Orthorhombic V2Ni3Pd3 from first principles

This crystal was modelled from VNi3 (I4/mmm) by making a 2 + 2 superlattice of Ni and Pd (100) planes.

Method
We optimised the atoms and lattice with plane-wave r2SCAN in VASP, keeping the symmetry. We then ran BEEF-vdW (VASP) on the result. For comparison we relaxed it with the machine-learned potential PET-OMat-S.

Computing times, on virtual CPUs of a shared Intel Xeon server
Method | k-points | One run
r2SCAN (VASP) | 8×4×4 | not given
r2SCAN (GPAW) | 8×4×4 | 21 min on 8 CPUs
BEEF-vdW (VASP) | 8×4×4 | not given
PET-OMat-S | n/a | under 1 s on 1 CPU
PBEsol+DMFT (w2dynamics) | 10×6×6 | not given
One run is the wall time to compute the 16-atom cell from scratch, at fixed geometry with those k-points, plus any analysis of its bands, orbitals and charges, which differs between methods. DMFT's k-points and times are for primitive cells, which can have fewer atoms, and one run covers its bands and all the iterations of its loop.

The properties listed below are for a state with no moment on Ni. BEEF-vdW is a GGA with nonlocal correlation for dispersion forces, fitted with surface chemistry in mind. The density of states is a broadened average over interpolated bands, and can be 20% or more from the value at the Fermi level itself.

Structure
{"space_group": "Pmmn (No. 59, origin choice 1)", "abc_angstrom": [3.71, 7.537, 7.248], "angles": [90, 90, 90], "sites": [["V", "2a", 0, 0, 0.645], ["V", "2a", 0, 0, 0.109], ["Pd", "2b", 0.5, 0, 0.3571], ["Ni", "2b", 0, 0.5, 0.1044], ["Pd", "4e", 0, 0.2595, 0.3607], ["Ni", "4e", 0, 0.2391, 0.889]]}

Stability
At 0 K, PET-OMat-S finds no imaginary vibration in a supercell of 32 atoms.

Properties
Method | Formation energy (eV/atom) | Volume per atom (Å³) | Bulk modulus (GPa) | Density of states within 0.4 eV of E_F (states/eV per atom)
r2SCAN | −0.207 | 12.67 | n/a | 0.81
PET-OMat-S | −0.219 | 12.98 | 189 | n/a
BEEF-vdW | n/a | n/a | n/a | 0.90

It has no band gap in r2SCAN, and the states at the Fermi level are mainly V d and Ni d. Dynamical mean-field theory (PBEsol+DMFT in w2dynamics; U = 8.5 eV and J = 0.93 eV on Ni d; U = 5.1 eV and J = 0.7 eV on Pd d; U = 4.9 eV and J = 0.64 eV on V d) describes the paramagnet at 600 K. Such results depend on U and J. The paramagnet is a Fermi liquid. It has a mass enhancement of 1.6 and unscreened d moments of up to 0.7 μB.